Relaxed structures: Na4Br3Cl

One point defect at a time was put into strained Na4Br3Cl: Na vacancy (site 3 of 3); Xe interstitial. The perfect cell has 32 atoms. Its lattice was held, and the atoms relaxed.

Na4Br3Cl (P4/mmm), under +1% of biaxial strain in the (001) plane, relaxed in PBEsol (GPAW):
{"group": "P4/mmm", "cell": {"a": 5.902, "c": 5.83}, "sites": [["Br", "1d", 0.5, 0.5, 0.5], ["Br", "2f", 0, 0.5, 0], ["Cl", "1b", 0, 0, 0.5], ["Na", "1a", 0, 0, 0], ["Na", "1c", 0.5, 0.5, 0], ["Na", "2e", 0, 0.5, 0.5]]}

A neutral Xe interstitial in Na4Br3Cl (P4/mmm), under +1% of biaxial strain in the (001) plane, 32-atom cell, relaxed in PBEsol (GPAW):
33
Lattice="-5.9021 5.9021 -5.8303 5.9021 5.9021 -5.8303 -5.9021 -5.9021 -5.8303" pbc="T T T"
Na -5.872 3.129 -14.593
Cl -5.919 5.748 -14.582
Br -3.243 5.576 -11.911
Br -5.878 2.752 -11.665
Na -11.647 0.073 -11.628
Na -2.917 2.812 -11.624
Na -5.975 5.745 -11.628
Br -2.781 -0.087 -11.499
Na -8.812 2.91 -11.536
Br 0.027 2.945 -11.464
Na -2.759 8.661 -11.45
Na -5.772 -0.13 -11.137
Cl -1.218 7.12 -9.92
Na -8.805 -0.153 -8.803
Na -5.749 2.903 -8.803
Cl -5.748 5.919 -8.752
Na -3.129 5.872 -8.763
Br -2.757 2.936 -8.718
Br 2.966 8.66 -8.718
Na -5.971 -2.989 -8.592
Cl -5.924 0.022 -8.587
Na -2.913 0.069 -8.592
Na 0.135 2.396 -8.605
Br -8.674 2.772 -8.644
Br -3.249 -2.653 -8.453
Xe 0.598 5.304 -8.208
Br -5.576 3.243 -6.081
Na -5.891 -0.011 -5.974
Na -2.812 2.917 -5.794
Br -2.752 5.878 -5.834
Br 0.087 2.781 -5.668
Br -2.945 -0.027 -5.633
Na -2.396 -0.135 -2.775
